Relaxed structures: WRh2

In WRh2, a fraction x of the W atoms was replaced by V. Every composition used one cell of 12 atoms with 4 of these sites, and the atoms and the lattice relaxed.

WRh2 (Fmmm), relaxed in r2SCAN:
{"group": "Fmmm", "cell": {"a": 3.896, "b": 3.897, "c": 11.401}, "sites": [["Rh", "8i", 0, 0, 0.3379], ["W", "4a", 0, 0, 0]]}

WRh2 (started in Fmmm), relaxed in PBEsol (doubtful: it relaxed to a cell whose proportions differ from the given one's by over 8%):
{"group": "I4/mmm", "cell": {"a": 2.742, "c": 11.346}, "sites": [["Rh", "4e", 0, 0, 0.3373], ["W", "2a", 0, 0, 0]]}

VW3Rh8 (C2/m), relaxed in PBEsol (doubtful: it relaxed to a cell whose proportions differ from the given one's by over 8%):
{"group": "C2/m", "cell": {"a": 7.718, "b": 7.719, "c": 5.966, "beta": 108.88}, "sites": [["Rh", "4i", 0.1667, 0, 0.6762], ["Rh", "4i", 0.171, 0.5, 0.6752], ["Rh", "8j", 0.0808, 0.2476, 0.3232], ["V", "2a", 0, 0, 0], ["W", "2b", 0, 0.5, 0], ["W", "4e", 0.25, 0.25, 0]]}

VWRh4 (P2/m), relaxed in r2SCAN:
{"group": "P2/m", "cell": {"a": 3.864, "b": 3.863, "c": 5.954, "beta": 108.94}, "sites": [["Rh", "2m", 0.3391, 0, 0.6786], ["Rh", "2n", 0.1594, 0.5, 0.3186], ["V", "1a", 0, 0, 0], ["W", "1e", 0.5, 0.5, 0]]}

VWRh4 (P2/m), relaxed in PBEsol (doubtful: it relaxed to a cell whose proportions differ from the given one's by over 8%):
{"group": "P2/m", "cell": {"a": 3.841, "b": 3.839, "c": 5.93, "beta": 108.89}, "sites": [["Rh", "2m", 0.3388, 0, 0.6773], ["Rh", "2n", 0.16, 0.5, 0.3201], ["V", "1a", 0, 0, 0], ["W", "1e", 0.5, 0.5, 0]]}

V3WRh8 (C2/m), relaxed in PBEsol (doubtful: it relaxed to a cell whose proportions differ from the given one's by over 8%):
{"group": "C2/m", "cell": {"a": 7.639, "b": 7.649, "c": 5.888, "beta": 108.91}, "sites": [["Rh", "4i", 0.1675, 0, 0.6819], ["Rh", "4i", 0.1726, 0.5, 0.6798], ["Rh", "8j", 0.0803, 0.2475, 0.3206], ["V", "2a", 0, 0, 0], ["V", "4e", 0.25, 0.25, 0], ["W", "2b", 0, 0.5, 0]]}

VRh2 (Fmmm), relaxed in r2SCAN:
{"group": "Fmmm", "cell": {"a": 3.839, "b": 3.845, "c": 11.021}, "sites": [["Rh", "8i", 0, 0, 0.3426], ["V", "4a", 0, 0, 0]]}

VRh2 (started in Fmmm), relaxed in PBEsol (doubtful: it relaxed to a cell whose proportions differ from the given one's by over 8%):
{"group": "C2/m", "cell": {"a": 3.807, "b": 3.81, "c": 5.828, "beta": 109.05}, "sites": [["Rh", "4i", 0.1586, 0.5, 0.3172], ["V", "2a", 0, 0, 0]]}
